Relaxed structures: TiMoN

Films of TiMoN with (100) faces were cut to different thicknesses. Each has the bulk's composition, and bare surfaces. Indices refer to the conventional cell of the ordered crystal (P4/nmm). The in-plane lattice was held at the bulk's, and all atoms relaxed.

The (100) surface of TiMoN (P4/nmm), 4.6 Å film, relaxed in r2SCAN (VASP):
9
Lattice="3.0591 0 0 0 7.5955 0 0 0 16.0345" pbc="T T F"
N 0 1.004 6.532
Mo 0 2.967 6.55
Ti 0 6.677 6.679
Ti 1.53 1.145 8.017
Mo 1.53 4.399 8.017
N 1.53 6.579 8.017
Ti 0 6.677 9.355
N 0 1.004 9.503
Mo 0 2.967 9.485

The (100) surface of TiMoN (P4/nmm), 4.6 Å film, relaxed in PBEsol (VASP):
9
Lattice="3.0342 0 0 0 7.5651 0 0 0 16.0345" pbc="T T F"
N 0 1.009 6.539
Mo 0 2.957 6.572
Ti 0 6.65 6.684
Ti 1.517 1.105 8.017
Mo 1.517 4.402 8.017
N 1.517 6.549 8.017
Ti 0 6.65 9.35
N 0 1.009 9.495
Mo 0 2.957 9.462

The (100) surface of TiMoN (P4/nmm), 6.1 Å film, relaxed in r2SCAN (VASP):
12
Lattice="3.0591 0 0 0 7.5955 0 0 0 17.5518" pbc="T T F"
Mo 0 3.052 6.531
N 0 1.068 6.576
Ti 0 6.742 6.676
Mo 1.53 4.493 7.94
Ti 1.53 1.168 8.03
N 1.53 6.633 7.971
Ti 0 6.428 9.521
N 0 0.962 9.581
Mo 0 3.102 9.612
Ti 1.53 0.853 10.876
Mo 1.53 4.543 11.021
N 1.53 6.528 10.976

The (100) surface of TiMoN (P4/nmm), 6.1 Å film, relaxed in PBEsol (VASP):
12
Lattice="3.0342 0 0 0 7.5651 0 0 0 17.5518" pbc="T T F"
N 0 1.084 6.584
Mo 0 3.039 6.552
Ti 0 6.728 6.682
Mo 1.517 4.494 7.963
N 1.517 6.602 7.976
Ti 1.517 1.139 8.053
Ti 0 6.426 9.499
N 0 0.963 9.576
Mo 0 3.071 9.589
Ti 1.517 0.837 10.87
Mo 1.517 4.526 11
N 1.517 6.481 10.967

The (100) surface of TiMoN (P4/nmm), 7.6 Å film, relaxed in r2SCAN (VASP):
15
Lattice="3.0591 0 0 0 7.5955 0 0 0 19.0691" pbc="T T F"
Mo 0 2.995 6.5
N 0 1.003 6.578
Ti 0 6.683 6.727
Mo 1.53 4.428 7.89
Ti 1.53 1.146 8.023
N 1.53 6.591 8.02
N 0 0.967 9.535
Mo 0 3.063 9.535
Ti 0 6.486 9.535
Ti 1.53 1.146 11.046
N 1.53 6.591 11.049
Mo 1.53 4.428 11.179
Ti 0 6.683 12.342
N 0 1.003 12.491
Mo 0 2.995 12.569

The (100) surface of TiMoN (P4/nmm), 7.6 Å film, relaxed in PBEsol (VASP):
15
Lattice="3.0342 0 0 0 7.5651 0 0 0 19.0691" pbc="T T F"
Mo 0 2.977 6.52
N 0 1.016 6.584
Ti 0 6.666 6.743
Mo 1.517 4.423 7.921
N 1.517 6.558 8.031
Ti 1.517 1.113 8.053
N 0 0.969 9.535
Mo 0 3.046 9.535
Ti 0 6.461 9.535
Ti 1.517 1.113 11.016
N 1.517 6.558 11.038
Mo 1.517 4.423 11.148
Ti 0 6.666 12.326
N 0 1.016 12.485
Mo 0 2.977 12.549
